Trigonal CuAg3Au3In3 from first principles

CuAg3Au3In3 was built from PdNi3Au3In3 (P3m1; itself made from Ni2In3 by substitution) by replacing Pd by Cu, then replacing Ni by Ag.

We optimised the atoms and lattice with plane-wave PBEsol in GPAW, keeping the symmetry. For comparison we relaxed it with the machine-learned potential PET-OMat-S.

Computing times, on virtual CPUs of a shared Intel Xeon server
Method | k-points | One run
PBEsol (GPAW) | 9×9×3 | 1.7 min on 8 CPUs
r2SCAN (VASP) | 9×9×3 | not given
v2-sregTM (VASP) | 9×9×3 | not given
PET-OMat-S | n/a | under 1 s on 1 CPU
One run is the wall time to compute the 10-atom cell from scratch, at fixed geometry with those k-points, plus any analysis of its bands, orbitals and charges, which differs between methods.

An atom moved by 0.9 Å as the cell relaxed, so its bonds may not be those that it was built with. The density of states is a broadened average over interpolated bands, and can be 20% or more from the value at the Fermi level itself.

The crystal is trigonal (P3m1). Its primitive cell in extended XYZ format, in Å:
10
Lattice="2.2382 3.8767 0 -4.4765 0 0 0 0 11.1465" pbc="T T T"
Ag 0 0 5.262
Ag 0 2.584 0.798
Ag 0 2.584 6.405
Cu 0 0 10.762
In 0 0 2.303
In -2.238 1.292 10.473
In 0 0 7.982
Au 0 2.584 3.528
Au 0 2.584 9.183
Au -2.238 1.292 4.608

Property | PBEsol | PET-OMat-S
Formation energy (eV/atom) | −0.058 | −0.066
Volume per atom (Å³) | 19.34 | 20.58
Bulk modulus (GPa) | n/a | 77
Density of states at E_F (states/eV per atom) | 0.35 | n/a

It has no band gap in PBEsol.

At 0 K, PET-OMat-S finds a vibration that is very soft or unstable.